Monoclinic Y8Fe5C12 from first principles

The starting structure is that of Y8Rh5C12 (C2/m), with Rh replaced by Fe.

VASP relaxed the atoms and the lattice in PBE, with PBE PAW potentials (C, Fe_pv, Y_sv), a 520 eV cutoff, Gaussian smearing of 0.1 eV and 7×4×7 k-points along the computed cell's own vectors. The spins are collinear and spin–orbit coupling is left out, so no moment has an orbital part. An atom's moment is the part within a sphere round it, so the atoms' moments needn't add up to the cell's. In a test, such moments on V to Ni lay typically 0.2 to 0.4 μB from measured ordered moments. In a test, a search of spin orders like the one below ended with antiparallel spins for three in four known antiferromagnets, and with parallel ones for seven in eight ferromagnets.

Computing times, on virtual CPUs of a shared server
Method | k-points | Work | Runs | Total CPU time
PBE (VASP) | 7×4×7 | 1 cell of 25 atoms, relaxed | 6 | 19 h
A total includes any relaxation, mostly from another method's geometry, and further runs for band edges, spin states, other properties or references, whose cells and meshes can differ.

The PBE formation energy is against the pure elements, each relaxed by the same method, and has no fitted corrections. In a test on known compounds, such values lay typically 0.05 eV per atom from measured enthalpies, and over 0.18 in one case of ten. It doesn't show whether the crystal is stable against other compounds.

Property | Method and value
Net spin moment of the 25-atom cell | PBE gives 5.84 μB
Formation energy | PBE gives −0.217 eV/atom
Volume | PBE gives 14.27 Å³ per atom

In PBE the state given has parallel spins, and no gap or one of under 0.1 eV. Its spins started with sizes of 3 μB on Fe. The crystal was first relaxed from a start with parallel spins, and two other patterns of signs were then tried at that geometry. The first state is the one given. The nearest other had antiparallel spins that don't cancel, with a net moment of 0.82 μB for this cell, and lay 19 meV per atom of Fe above it. An order that wasn't tried may lie lower. The relaxation kept the symmetry of the atoms and their starting spins. Any distortions of under 0.02 Å were then averaged out.

The crystal is monoclinic, C2/m (No. 12), with a = 27.731 Å, b = 3.568 Å, c = 7.211 Å, β = 91.4°. These and the sites are of the conventional cell, and the computed one has 25 atoms.

Element | Site | Position | Spin moment in PBE (μB)
C | 4i | 0.0235, 0, 0.7636 | −0.02
C | 4i | 0.0509, 0, 0.6118 | −0.04
C | 4i | 0.1670, 0, 0.3697 | −0.04
C | 4i | 0.2159, 0, 0.3705 | −0.02
C | 4i | 0.8423, 0, 0.0528 | −0.04
C | 4i | 0.7975, 0, 0.1250 | −0.03
Fe | 2a | 0, 0, 0 | 1.43
Fe | 4i | 0.1077, 0, 0.4790 | 1.32
Fe | 4i | 0.1181, 0, 0.1533 | 1.61
Y | 4i | 0.7076, 0, 0.1299 | −0.03
Y | 4i | 0.3001, 0, 0.3863 | −0.04
Y | 4i | 0.4153, 0, 0.1562 | −0.12
Y | 4i | 0.5421, 0, 0.3102 | −0.17